Computed properties of V5AlC2 (Immm)

The starting structure is a calculated one from the Alexandria database (agm005988291).

The geometry is from r2SCAN (our DFT code, 500 eV cutoff) under symmetry constraints. Values from the hybrid HSE06 (our DFT code), PBEsol (our DFT code) and the machine-learned potential PET-OMat-S follow a separate relaxation.

Computing times, on virtual CPUs of a shared AMD EPYC server
Method | k-points | One run
r2SCAN (our DFT code) | 12×12×12 | 1.8 min on 1 CPU
r2SCAN (VASP) | 12×12×12 | not given
PBEsol (our DFT code) | 12×12×12 | 71 s on 1 CPU
r2SCAN+rVV10 (our DFT code) | 12×12×12 | 67 s on 1 CPU
HSEsol (our DFT code) | 10×10×10 | 44 s on 12 CPUs
HSE06 (our DFT code) | 10×10×10 | 43 s on 12 CPUs
PET-OMat-S | n/a | under 1 s on 1 CPU
One run is the wall time to compute the 8-atom cell from scratch, at fixed geometry with those k-points, plus any analysis of its bands, orbitals and charges, which differs between methods.

The formation energy's elemental references include diamond-cubic C. HSE06 tends to make a metal's bands too wide and its moments too large, so a GGA is often nearer to measurement. The density of states is a broadened average over interpolated bands, and can be 20% or more from the value at the Fermi level itself.

The crystal is orthorhombic, Immm (No. 71), with a = 3.057 Å, b = 5.414 Å, c = 11.051 Å. Its sites are C 4i (0, 0, 0.1971); Al 2d (0, 1/2, 0); V 2a (0, 0, 0), 8l (0, 0.255, 0.3463).

Formation energy (eV/atom): r2SCAN gives −0.470, HSE06 gives −0.529, PBEsol gives −0.417, PET-OMat-S gives −0.381
Volume per atom (Å³): r2SCAN gives 11.43, HSE06 gives 11.23, PBEsol gives 11.24, PET-OMat-S gives 11.61
Bulk modulus (GPa): PBEsol gives 225, PET-OMat-S gives 194
Density of states at E_F (states/eV per atom): r2SCAN gives 0.48, HSE06 gives 0.32, PBEsol gives 0.56
Shear modulus (GPa): PBEsol gives 107, PET-OMat-S gives 78
Debye temperature from elasticity (K): PBEsol gives 645, PET-OMat-S gives 558
Highest phonon at Γ (cm⁻¹): PBEsol gives 645, PET-OMat-S gives 624

It has no band gap in r2SCAN, and the states at the Fermi level are mainly V d. It has none in HSEsol or HSE06 either.

At 0 K, PBEsol finds no imaginary vibration at the zone centre.